Relaxed structures: Mo3Ge

In Mo3Ge, one Mo atom in 24 was replaced by In, Sn or Bi. All runs used one cell of 32 atoms, in which the atoms and the lattice relaxed.

In substituting for Mo in Mo3Ge (Pm-3n), 1 in 24, relaxed in r2SCAN:
{"group": "I-4m2", "cell": {"a": 9.902, "c": 9.94}, "sites": [["Ge", "8i", 0, 0.2498, 0.3757], ["Ge", "8i", 0, 0.2538, 0.872], ["In", "2a", 0, 0, 0], ["Mo", "2b", 0, 0, 0.5], ["Mo", "2c", 0, 0.5, 0.25], ["Mo", "2d", 0, 0.5, 0.75], ["Mo", "4e", 0, 0, 0.2579], ["Mo", "4f", 0, 0.5, 0.0013], ["Mo", "16j", 0.1252, 0.2498, 0.6245], ["Mo", "16j", 0.126, 0.2518, 0.1264]]}

In substituting for Mo in Mo3Ge (Pm-3n), 1 in 24, relaxed in PBEsol:
{"group": "I-4m2", "cell": {"a": 9.847, "c": 9.89}, "sites": [["Ge", "8i", 0, 0.2498, 0.3756], ["Ge", "8i", 0, 0.2539, 0.8719], ["In", "2a", 0, 0, 0], ["Mo", "2b", 0, 0, 0.5], ["Mo", "2c", 0, 0.5, 0.25], ["Mo", "2d", 0, 0.5, 0.75], ["Mo", "4e", 0, 0, 0.2578], ["Mo", "4f", 0, 0.5, 0.0013], ["Mo", "16j", 0.1252, 0.2498, 0.6244], ["Mo", "16j", 0.1258, 0.2517, 0.1265]]}

Sn substituting for Mo in Mo3Ge (Pm-3n), 1 in 24, relaxed in r2SCAN:
{"group": "I-4m2", "cell": {"a": 9.915, "c": 9.925}, "sites": [["Ge", "8i", 0, 0.2493, 0.3748], ["Ge", "8i", 0, 0.2558, 0.8708], ["Mo", "2b", 0, 0, 0.5], ["Mo", "2c", 0, 0.5, 0.25], ["Mo", "2d", 0, 0.5, 0.75], ["Mo", "4e", 0, 0, 0.2557], ["Mo", "4f", 0, 0.5, 0.0017], ["Mo", "16j", 0.1252, 0.2497, 0.6239], ["Mo", "16j", 0.126, 0.2522, 0.1259], ["Sn", "2a", 0, 0, 0]]}

Sn substituting for Mo in Mo3Ge (Pm-3n), 1 in 24, relaxed in PBEsol:
{"group": "I-4m2", "cell": {"a": 9.86, "c": 9.878}, "sites": [["Ge", "8i", 0, 0.2493, 0.3748], ["Ge", "8i", 0, 0.2558, 0.8707], ["Mo", "2b", 0, 0, 0.5], ["Mo", "2c", 0, 0.5, 0.25], ["Mo", "2d", 0, 0.5, 0.75], ["Mo", "4e", 0, 0, 0.2557], ["Mo", "4f", 0, 0.5, 0.0017], ["Mo", "16j", 0.1251, 0.2498, 0.6239], ["Mo", "16j", 0.1259, 0.2523, 0.1261], ["Sn", "2a", 0, 0, 0]]}

Bi substituting for Mo in Mo3Ge (Pm-3n), 1 in 24, relaxed in r2SCAN:
{"group": "I-4m2", "cell": {"a": 9.948, "c": 9.964}, "sites": [["Bi", "2a", 0, 0, 0], ["Ge", "8i", 0, 0.2488, 0.3748], ["Ge", "8i", 0, 0.2599, 0.8691], ["Mo", "2b", 0, 0, 0.5], ["Mo", "2c", 0, 0.5, 0.25], ["Mo", "2d", 0, 0.5, 0.75], ["Mo", "4e", 0, 0, 0.2582], ["Mo", "4f", 0, 0.5, 0.0025], ["Mo", "16j", 0.1252, 0.2499, 0.6232], ["Mo", "16j", 0.1265, 0.2554, 0.1273]]}

Bi substituting for Mo in Mo3Ge (Pm-3n), 1 in 24, relaxed in PBEsol:
{"group": "I-4m2", "cell": {"a": 9.891, "c": 9.917}, "sites": [["Bi", "2a", 0, 0, 0], ["Ge", "8i", 0, 0.2489, 0.3748], ["Ge", "8i", 0, 0.2597, 0.8691], ["Mo", "2b", 0, 0, 0.5], ["Mo", "2c", 0, 0.5, 0.25], ["Mo", "2d", 0, 0.5, 0.75], ["Mo", "4e", 0, 0, 0.2583], ["Mo", "4f", 0, 0.5, 0.0025], ["Mo", "16j", 0.1251, 0.2499, 0.6232], ["Mo", "16j", 0.1263, 0.2552, 0.1274]]}
